Relaxed structures: MgCl2

In a sheet of MgCl2, every Mg atom was replaced by Fe or Zn. Each began in the structure of MgCl2, and the atoms and the in-plane lattice relaxed within its symmetry.

A sheet of MgCl2, relaxed in PBEsol (GPAW):
3
Lattice="3.6103 0 0 -1.8052 3.1267 0 0 0 15.7486" pbc="T T F"
Cl 0 2.084 6.499
Mg 0 0 7.874
Cl 1.805 1.042 9.249

A sheet of FeCl2, held on the lattice of MgCl2, spin-polarized, relaxed in PBEsol (GPAW):
3
Lattice="3.6104 0 0 -1.8052 3.1267 0 0 0 15.7486" pbc="T T F"
Cl 0 2.084 6.551
Fe 0 0 7.874
Cl 1.805 1.042 9.198
